Relaxed structures: LaTaO4

In LaTaO4, one Ta atom in 4 was replaced by Nb or Sn. All runs used one cell of 24 atoms, in which the atoms and the lattice relaxed.

Nb substituting for Ta in LaTaO4 (P21/c), 1 in 4, relaxed in r2SCAN:
24
Lattice="-0.0005 -5.5761 -0.0005 -7.6613 -0.0006 -0.0073 1.563 -0.0005 -7.669" pbc="T T T"
O -1.059 -1.86 -7.275
La 0.222 -4.052 -6.929
O -5.05 -5.519 -6.631
O -5.454 -2.883 -6.379
O -2.19 -5.106 -6.063
Ta -3.864 -4.101 -6.12
O -3.124 -2.317 -5.453
Ta -1.451 -1.31 -5.373
O 0.141 -0.096 -5.131
O -0.266 -2.733 -4.886
La -5.529 -1.259 -4.58
O -4.256 -4.651 -4.246
O -1.843 -0.93 -3.441
La -0.56 -4.311 -3.097
O -5.836 -2.856 -2.793
O -6.24 -5.487 -2.552
Nb -4.649 -4.256 -2.285
O -2.975 -3.261 -2.234
O -3.917 -0.487 -1.618
Ta -2.238 -1.475 -1.539
O -0.644 -2.693 -1.297
O -1.054 -0.053 -1.054
La -6.316 -1.52 -0.745
O -5.035 -3.71 -0.401

Nb substituting for Ta in LaTaO4 (P21/c), 1 in 4, relaxed in PBEsol:
24
Lattice="0.0009 -5.5215 -0.0006 -7.6151 0.0013 -0.0427 1.5181 -0.0011 -7.6522" pbc="T T T"
O -1.093 -1.863 -7.249
La 0.199 -4.016 -6.901
O -5.063 -5.464 -6.645
O -5.457 -2.831 -6.412
Ta -3.85 -4.036 -6.224
O -2.19 -5.058 -6.081
O -3.147 -2.301 -5.42
Ta -1.479 -1.288 -5.332
O 0.117 -0.074 -5.105
O -0.267 -2.704 -4.869
La -5.538 -1.258 -4.62
O -4.24 -4.632 -4.264
O -1.854 -0.897 -3.424
La -0.554 -4.265 -3.074
O -5.829 -2.835 -2.818
O -6.216 -5.46 -2.596
Nb -4.609 -4.241 -2.402
O -2.956 -3.222 -2.261
O -3.916 -0.468 -1.595
Ta -2.242 -1.468 -1.506
O -0.646 -2.684 -1.279
O -1.033 -0.051 -1.045
La -6.294 -1.498 -0.793
O -4.999 -3.641 -0.432

Sn substituting for Ta in LaTaO4 (P21/c), 1 in 4, spin-polarized, relaxed in r2SCAN:
24
Lattice="0.0059 -5.5808 -0.0061 -7.6926 0.0082 -0.0431 1.5336 -0.0101 -7.6894" pbc="T T T"
O -1.08 -1.86 -7.292
La 0.182 -4.066 -6.973
O -5.107 -5.511 -6.693
O -5.512 -2.89 -6.424
Ta -3.908 -4.093 -6.174
O -2.219 -5.105 -6.13
O -3.177 -2.31 -5.472
Ta -1.497 -1.314 -5.403
O 0.091 -0.094 -5.159
O -0.315 -2.735 -4.918
La -5.609 -1.271 -4.624
O -4.272 -4.708 -4.332
O -1.863 -0.923 -3.458
La -0.574 -4.301 -3.105
O -5.901 -2.808 -2.853
O -6.294 -5.487 -2.607
Sn -4.621 -4.3 -2.33
O -2.881 -3.285 -2.218
Ta -2.26 -1.482 -1.559
O -3.939 -0.538 -1.605
O -0.625 -2.696 -1.289
O -1.061 -0.062 -1.063
La -6.342 -1.498 -0.793
O -5.054 -3.656 -0.388

Sn substituting for Ta in LaTaO4 (P21/c), 1 in 4, spin-polarized, relaxed in PBEsol:
24
Lattice="0.0124 -5.5351 -0.0051 -7.6527 0.0173 -0.0699 1.4987 -0.0105 -7.6621" pbc="T T T"
O -1.102 -1.86 -7.263
La 0.163 -4.027 -6.942
O -5.111 -5.464 -6.705
O -5.506 -2.849 -6.436
Ta -3.904 -4.051 -6.187
O -2.205 -5.056 -6.146
O -3.195 -2.281 -5.437
Ta -1.517 -1.286 -5.379
O 0.074 -0.067 -5.131
O -0.315 -2.702 -4.897
La -5.612 -1.258 -4.642
O -4.262 -4.697 -4.352
O -1.871 -0.881 -3.443
La -0.548 -4.259 -3.085
O -5.902 -2.786 -2.876
O -6.265 -5.469 -2.632
Sn -4.595 -4.26 -2.351
O -2.839 -3.262 -2.252
Ta -2.253 -1.471 -1.551
O -3.941 -0.543 -1.578
O -0.623 -2.682 -1.269
O -1.045 -0.054 -1.058
La -6.316 -1.486 -0.822
O -5.01 -3.589 -0.411
